Relaxed structures: Ti4GaC2S

Films of Ti4GaC2S with (11-20) faces were cut to different thicknesses. Each has the bulk's composition, and bare surfaces. Indices refer to the conventional cell of the ordered crystal (P-6m2). The in-plane lattice was held at the bulk's, and all atoms relaxed.

Ti4GaC2S (P-6m2), relaxed in r2SCAN+D3(BJ)-ATM:
{"group": "P-6m2", "cell": {"a": 3.125, "c": 12.229}, "sites": [["C", "2h", "1/3", "2/3", 0.2669], ["Ga", "1e", "2/3", "1/3", 0], ["S", "1b", 0, 0, 0.5], ["Ti", "2g", 0, 0, 0.1766], ["Ti", "2i", "2/3", "1/3", 0.3611]]}

The (11-20) surface of Ti4GaC2S (P-6m2), 4.7 Å film, relaxed in r2SCAN:
24
Lattice="12.2717 0 0 0 5.4313 0 0 0 16.1049" pbc="T T F"
S 6.136 1.148 6.055
Ti 4.446 2.846 6.623
Ti 7.826 2.846 6.623
C 3.315 4.542 6.583
C 8.957 4.542 6.583
Ti 2.166 0.753 6.677
Ti 10.105 0.753 6.677
Ga 0 2.385 6.72
Ti 4.507 0.076 8.052
Ti 7.764 0.076 8.052
C 3.33 1.83 8.052
C 8.942 1.83 8.052
Ti 2.159 3.636 8.052
Ti 10.113 3.636 8.052
S 6.136 3.733 8.052
Ga 0 5.292 8.052
Ti 2.166 0.753 9.427
Ti 10.105 0.753 9.427
Ga 0 2.385 9.385
Ti 4.446 2.846 9.482
Ti 7.826 2.846 9.482
C 3.315 4.542 9.522
C 8.957 4.542 9.522
S 6.136 1.148 10.049

The (11-20) surface of Ti4GaC2S (P-6m2), 4.7 Å film, relaxed in PBEsol:
24
Lattice="12.2013 0 0 0 5.378 0 0 0 16.1049" pbc="T T F"
S 6.101 1.076 6.137
Ti 4.431 2.805 6.622
Ti 7.77 2.805 6.622
C 3.303 4.501 6.584
C 8.898 4.501 6.584
Ti 2.17 0.76 6.681
Ti 10.031 0.76 6.681
Ga 0 2.409 6.725
Ti 4.511 0.084 8.052
Ti 7.691 0.084 8.052
C 3.316 1.819 8.052
C 8.885 1.819 8.052
Ti 2.174 3.611 8.052
Ti 10.028 3.611 8.052
S 6.101 3.661 8.052
Ga 0 5.236 8.052
Ti 2.17 0.76 9.424
Ti 10.031 0.76 9.424
Ga 0 2.409 9.38
Ti 4.431 2.805 9.483
Ti 7.77 2.805 9.483
C 3.303 4.501 9.521
C 8.898 4.501 9.521
S 6.101 1.076 9.968

The (11-20) surface of Ti4GaC2S (P-6m2), 4.7 Å film, relaxed in r2SCAN+D3(BJ)-ATM:
24
Lattice="12.2287 0 0 0 5.4123 0 0 0 16.1049" pbc="T T F"
S 6.114 1.128 6.062
Ti 4.431 2.834 6.619
Ti 7.798 2.834 6.619
C 3.302 4.526 6.582
C 8.926 4.526 6.582
Ti 2.158 0.756 6.674
Ti 10.07 0.756 6.674
Ga 0 2.387 6.72
Ti 4.497 0.076 8.052
Ti 7.732 0.076 8.052
C 3.319 1.825 8.052
C 8.91 1.825 8.052
Ti 2.149 3.624 8.052
Ti 10.08 3.624 8.052
S 6.114 3.711 8.052
Ga 0 5.28 8.052
Ti 2.158 0.756 9.431
Ti 10.07 0.756 9.431
Ga 0 2.387 9.385
Ti 4.431 2.834 9.486
Ti 7.798 2.834 9.486
C 3.302 4.526 9.523
C 8.926 4.526 9.523
S 6.114 1.128 10.043

The (11-20) surface of Ti4GaC2S (P-6m2), 6.2 Å film, relaxed in r2SCAN:
32
Lattice="12.2717 0 0 0 5.4313 0 0 0 17.6574" pbc="T T F"
S 6.136 1.15 6.039
Ti 2.179 0.769 6.623
Ti 10.092 0.769 6.623
Ti 4.432 2.861 6.609
Ti 7.84 2.861 6.609
C 3.257 4.515 6.581
C 9.014 4.515 6.581
Ga 0 2.346 7.032
Ga 0 5.28 7.936
Ti 4.474 0.055 8.007
Ti 7.797 0.055 8.007
C 3.338 1.85 7.991
C 8.934 1.85 7.991
S 6.136 3.684 8.028
Ti 2.178 3.635 8.1
Ti 10.094 3.635 8.1
Ti 2.178 0.919 9.557
Ti 10.094 0.919 9.557
S 6.136 0.969 9.63
Ga 0 2.564 9.721
Ti 4.474 2.771 9.651
Ti 7.797 2.771 9.651
C 3.338 4.565 9.666
C 8.934 4.565 9.666
Ga 0 5.062 10.625
Ti 4.432 0.145 11.049
Ti 7.84 0.145 11.049
Ti 2.179 3.484 11.035
Ti 10.092 3.484 11.035
C 3.257 1.799 11.076
C 9.014 1.799 11.076
S 6.136 3.866 11.619

The (11-20) surface of Ti4GaC2S (P-6m2), 6.2 Å film, relaxed in PBEsol:
32
Lattice="12.2013 0 0 0 5.378 0 0 0 17.6574" pbc="T T F"
S 6.101 1.092 6.135
Ti 2.175 0.774 6.632
Ti 10.026 0.774 6.632
Ti 4.419 2.823 6.632
Ti 7.783 2.823 6.632
C 3.238 4.473 6.591
C 8.963 4.473 6.591
Ga 0 2.345 7.046
Ga 0 5.23 7.929
Ti 4.464 0.057 8.009
Ti 7.737 0.057 8.009
C 3.315 1.835 8.007
C 8.886 1.835 8.007
S 6.101 3.636 8.043
Ti 2.172 3.606 8.11
Ti 10.029 3.606 8.11
Ti 2.172 0.917 9.548
Ti 10.029 0.917 9.548
S 6.101 0.947 9.615
Ti 4.464 2.746 9.649
Ti 7.737 2.746 9.649
Ga 0 2.541 9.728
C 3.315 4.524 9.65
C 8.886 4.524 9.65
Ga 0 5.034 10.612
Ti 4.419 0.134 11.025
Ti 7.783 0.134 11.025
Ti 2.175 3.463 11.025
Ti 10.026 3.463 11.025
C 3.238 1.784 11.066
C 8.963 1.784 11.066
S 6.101 3.781 11.522

The (11-20) surface of Ti4GaC2S (P-6m2), 6.2 Å film, relaxed in r2SCAN+D3(BJ)-ATM:
32
Lattice="12.2287 0 0 0 5.4123 0 0 0 17.6574" pbc="T T F"
S 6.114 1.131 6.05
Ti 2.169 0.771 6.622
Ti 10.059 0.771 6.622
Ti 4.417 2.847 6.608
Ti 7.812 2.847 6.608
C 3.245 4.5 6.581
C 8.983 4.5 6.581
Ga 0 2.345 7.035
Ga 0 5.265 7.939
Ti 4.463 0.055 8.006
Ti 7.766 0.055 8.006
C 3.326 1.844 7.994
C 8.903 1.844 7.994
S 6.114 3.666 8.029
Ti 2.168 3.624 8.102
Ti 10.061 3.624 8.102
Ti 2.168 0.918 9.556
Ti 10.061 0.918 9.556
S 6.114 0.96 9.629
Ga 0 2.559 9.719
Ti 4.463 2.761 9.651
Ti 7.766 2.761 9.651
C 3.326 4.55 9.663
C 8.903 4.55 9.663
Ga 0 5.052 10.622
Ti 4.417 0.141 11.049
Ti 7.812 0.141 11.049
Ti 2.169 3.477 11.036
Ti 10.059 3.477 11.036
C 3.245 1.794 11.076
C 8.983 1.794 11.076
S 6.114 3.837 11.607

The (11-20) surface of Ti4GaC2S (P-6m2), 7.8 Å film, relaxed in r2SCAN:
40
Lattice="12.2717 0 0 0 5.4313 0 0 0 19.2098" pbc="T T F"
S 6.136 1.124 6.021
Ti 4.414 2.827 6.573
Ti 7.857 2.827 6.573
C 3.272 4.52 6.583
C 9 4.52 6.583
Ti 2.144 0.76 6.678
Ti 10.128 0.76 6.678
Ga 0 2.374 7.005
Ti 4.487 0.042 7.964
Ti 7.785 0.042 7.964
C 3.333 1.833 8
C 8.939 1.833 8
S 6.136 3.658 7.961
Ti 2.193 3.628 8.081
Ti 10.079 3.628 8.081
Ga 0 5.33 8.167
Ti 2.218 0.92 9.605
S 6.136 0.936 9.605
Ti 10.054 0.92 9.605
Ga 0 2.748 9.605
Ti 4.465 2.743 9.605
Ti 7.807 2.743 9.605
C 3.354 4.575 9.605
C 8.918 4.575 9.605
Ga 0 5.33 11.043
Ti 2.193 3.628 11.129
Ti 10.079 3.628 11.129
Ti 4.487 0.042 11.246
Ti 7.785 0.042 11.246
C 3.333 1.833 11.21
C 8.939 1.833 11.21
S 6.136 3.658 11.249
Ga 0 2.374 12.205
Ti 2.144 0.76 12.532
Ti 10.128 0.76 12.532
Ti 4.414 2.827 12.636
Ti 7.857 2.827 12.636
C 3.272 4.52 12.627
C 9 4.52 12.627
S 6.136 1.124 13.189

The (11-20) surface of Ti4GaC2S (P-6m2), 7.8 Å film, relaxed in PBEsol:
40
Lattice="12.2013 0 0 0 5.378 0 0 0 19.2098" pbc="T T F"
S 6.101 1.072 6.118
Ti 4.402 2.789 6.606
Ti 7.799 2.789 6.606
C 3.256 4.477 6.597
C 8.945 4.477 6.597
Ti 2.139 0.759 6.691
Ti 10.062 0.759 6.691
Ga 0 2.384 7.009
Ti 4.475 0.044 7.982
Ti 7.727 0.044 7.982
C 3.306 1.816 8.019
C 8.895 1.816 8.019
S 6.101 3.613 7.99
Ti 2.188 3.599 8.094
Ti 10.013 3.599 8.094
Ga 0 5.28 8.158
Ti 2.206 0.912 9.605
S 6.101 0.921 9.605
Ti 9.995 0.912 9.605
Ga 0 2.728 9.605
Ti 4.448 2.715 9.605
Ti 7.753 2.715 9.605
C 3.332 4.53 9.605
C 8.869 4.53 9.605
Ti 2.188 3.599 11.116
Ti 10.013 3.599 11.116
Ga 0 5.28 11.052
Ti 4.475 0.044 11.228
Ti 7.727 0.044 11.228
C 3.306 1.816 11.191
C 8.895 1.816 11.191
S 6.101 3.613 11.22
Ga 0 2.384 12.201
Ti 2.139 0.759 12.519
Ti 10.062 0.759 12.519
Ti 4.402 2.789 12.604
Ti 7.799 2.789 12.604
C 3.256 4.477 12.612
C 8.945 4.477 12.612
S 6.101 1.072 13.092

The (11-20) surface of Ti4GaC2S (P-6m2), 7.8 Å film, relaxed in r2SCAN+D3(BJ)-ATM:
40
Lattice="12.2287 0 0 0 5.4123 0 0 0 19.2098" pbc="T T F"
S 6.114 1.11 6.032
Ti 4.399 2.814 6.576
Ti 7.83 2.814 6.576
C 3.259 4.504 6.585
C 8.97 4.504 6.585
Ti 2.133 0.761 6.679
Ti 10.096 0.761 6.679
Ga 0 2.373 7.01
Ti 4.473 0.042 7.969
Ti 7.756 0.042 7.969
C 3.32 1.827 8.004
C 8.909 1.827 8.004
S 6.114 3.641 7.967
Ti 2.182 3.617 8.085
Ti 10.047 3.617 8.085
Ga 0 5.314 8.173
Ti 2.206 0.919 9.605
S 6.114 0.929 9.605
Ti 10.023 0.919 9.605
Ga 0 2.739 9.605
Ti 4.452 2.733 9.605
Ti 7.777 2.733 9.605
C 3.341 4.56 9.605
C 8.888 4.56 9.605
Ga 0 5.314 11.037
Ti 2.182 3.617 11.124
Ti 10.047 3.617 11.124
Ti 4.473 0.042 11.241
Ti 7.756 0.042 11.241
C 3.32 1.827 11.206
C 8.909 1.827 11.206
S 6.114 3.641 11.243
Ga 0 2.373 12.2
Ti 2.133 0.761 12.531
Ti 10.096 0.761 12.531
Ti 4.399 2.814 12.634
Ti 7.83 2.814 12.634
C 3.259 4.504 12.625
C 8.97 4.504 12.625
S 6.114 1.11 13.178
